Monoclinic CrIr2Te4 from first principles

This crystal was derived from CrRh2Te4 (C2/m) by replacing Rh by Ir.

VASP relaxed the cell in PBEsol, with PBE PAW potentials (Cr_pv, Te, Ir), a 500 eV cutoff, Gaussian smearing of 0.1 eV. That geometry also served for r2SCAN (GPAW). A copy was also relaxed with the machine-learned potential PET-OMat-S.

Computing times, on virtual CPUs of a shared Intel Xeon server
Method | k-points | One run
PBEsol (VASP) | 9×9×9 | not given
r2SCAN (GPAW) | 9×9×9 | 26 min on 8 CPUs
v2-sregTM (VASP) | 9×9×9 | not given
HSE12s (VASP) | 5×5×5 | not given
HSE06 (VASP) | 5×5×5 | not given
PET-OMat-S | n/a | under 1 s on 1 CPU
PBEsol+DMFT (w2dynamics) | 8×8×8 | not given
One run is the wall time to compute the 7-atom cell from scratch, at fixed geometry with those k-points, plus any analysis of its bands, orbitals and charges, which differs between methods. DMFT's k-points and times are for primitive cells, which can have fewer atoms, and one run covers its bands and all the iterations of its loop.

The density of states is a broadened average over interpolated bands, and can be 20% or more from the value at the Fermi level itself. The spins were started parallel, and another order may lie lower.

The crystal is monoclinic (C2/m). Its primitive cell in JSON:
{"lattice_angstrom": [[0.0, -4.0889, 0.0], [-3.45, 2.0445, -5.4417], [3.5896, 2.0445, -5.3876]], "species": ["Cr", "Ir", "Ir", "Te", "Te", "Te", "Te"], "fractional": [[0.0, 0.0, 0.0], [0.7499, 0.7561, 0.7437], [0.2501, 0.2439, 0.2563], [0.8703, 0.2101, 0.5304], [0.1297, 0.7899, 0.4696], [0.6306, 0.3021, 0.9592], [0.3694, 0.6979, 0.0408]]}

At 0 K, PET-OMat-S finds no imaginary vibration in a supercell of 28 atoms.

Property | PBEsol | PET-OMat-S | r2SCAN
Formation energy (eV/atom) | −0.150 | −0.181 | n/a
Spin moment per atom (μB) | 0.55 | n/a | 0.58
Volume per atom (Å³) | 22.27 | 23.79 | n/a
Bulk modulus (GPa) | n/a | 58 | n/a
Density of states at E_F (states/eV per atom) | 0.50 | n/a | 0.32

It has no band gap in PBEsol, and the states at the Fermi level are mainly Cr d and Ir d. Dynamical mean-field theory (PBEsol+DMFT in w2dynamics; U = 4.5 eV and J = 0.7 eV on Cr d; a static U of 2 eV on Te p) describes the paramagnet at 600 K. Such results depend on U and J, and some true Mott insulators stay metals. The paramagnet is a bad metal, in which d electrons of Cr scatter too strongly to form quasiparticles, so it has no mass enhancement. It has unscreened d moments of up to 3.8 μB.